Relaxed structures: PbZrO3

In PbZrO3, every O atom was replaced by S or Se. Each began in the structure of PbZrO3, and the atoms and the lattice relaxed within its symmetry.

PbZrO3 (Pm-3m), unstable to distortion according to a learned potential, relaxed in HSE06 (VASP):
{"group": "Pm-3m", "cell": {"a": 4.151}, "sites": [["O", "3c", 0, 0.5, 0.5], ["Pb", "1a", 0, 0, 0], ["Zr", "1b", 0.5, 0.5, 0.5]]}

PbZrO3 (Pm-3m), unstable to distortion according to a learned potential, relaxed in SCAN+rVV10 (VASP):
{"group": "Pm-3m", "cell": {"a": 4.148}, "sites": [["O", "3c", 0, 0.5, 0.5], ["Pb", "1a", 0, 0, 0], ["Zr", "1b", 0.5, 0.5, 0.5]]}

PbZrS3 (Pm-3m), unstable to distortion according to a learned potential, relaxed in PBEsol (VASP):
{"group": "Pm-3m", "cell": {"a": 4.938}, "sites": [["Pb", "1a", 0, 0, 0], ["S", "3c", 0, 0.5, 0.5], ["Zr", "1b", 0.5, 0.5, 0.5]]}

PbZrS3 (Pm-3m), unstable to distortion according to a learned potential, relaxed in r2SCAN (VASP):
{"group": "Pm-3m", "cell": {"a": 4.987}, "sites": [["Pb", "1a", 0, 0, 0], ["S", "3c", 0, 0.5, 0.5], ["Zr", "1b", 0.5, 0.5, 0.5]]}

PbZrS3 (Pm-3m), unstable to distortion according to a learned potential, relaxed in LDA (ABINIT):
{"group": "Pm-3m", "cell": {"a": 4.902}, "sites": [["Pb", "1a", 0, 0, 0], ["S", "3c", 0, 0.5, 0.5], ["Zr", "1b", 0.5, 0.5, 0.5]]}

PbZrS3 (Pm-3m), unstable to distortion according to a learned potential, relaxed in SCAN+rVV10 (VASP):
{"group": "Pm-3m", "cell": {"a": 4.972}, "sites": [["Pb", "1a", 0, 0, 0], ["S", "3c", 0, 0.5, 0.5], ["Zr", "1b", 0.5, 0.5, 0.5]]}

PbZrSe3 (Pm-3m), unstable to distortion according to a learned potential, relaxed in HSE06 (VASP):
{"group": "Pm-3m", "cell": {"a": 5.195}, "sites": [["Pb", "1a", 0, 0, 0], ["Se", "3c", 0, 0.5, 0.5], ["Zr", "1b", 0.5, 0.5, 0.5]]}

PbZrSe3 (Pm-3m), unstable to distortion according to a learned potential, relaxed in PBEsol (VASP):
{"group": "Pm-3m", "cell": {"a": 5.164}, "sites": [["Pb", "1a", 0, 0, 0], ["Se", "3c", 0, 0.5, 0.5], ["Zr", "1b", 0.5, 0.5, 0.5]]}

PbZrSe3 (Pm-3m), unstable to distortion according to a learned potential, relaxed in r2SCAN (VASP):
{"group": "Pm-3m", "cell": {"a": 5.216}, "sites": [["Pb", "1a", 0, 0, 0], ["Se", "3c", 0, 0.5, 0.5], ["Zr", "1b", 0.5, 0.5, 0.5]]}

PbZrSe3 (Pm-3m), unstable to distortion according to a learned potential, relaxed in LDA (ABINIT):
{"group": "Pm-3m", "cell": {"a": 5.121}, "sites": [["Pb", "1a", 0, 0, 0], ["Se", "3c", 0, 0.5, 0.5], ["Zr", "1b", 0.5, 0.5, 0.5]]}

PbZrSe3 (Pm-3m), unstable to distortion according to a learned potential, relaxed in SCAN+rVV10 (VASP):
{"group": "Pm-3m", "cell": {"a": 5.197}, "sites": [["Pb", "1a", 0, 0, 0], ["Se", "3c", 0, 0.5, 0.5], ["Zr", "1b", 0.5, 0.5, 0.5]]}
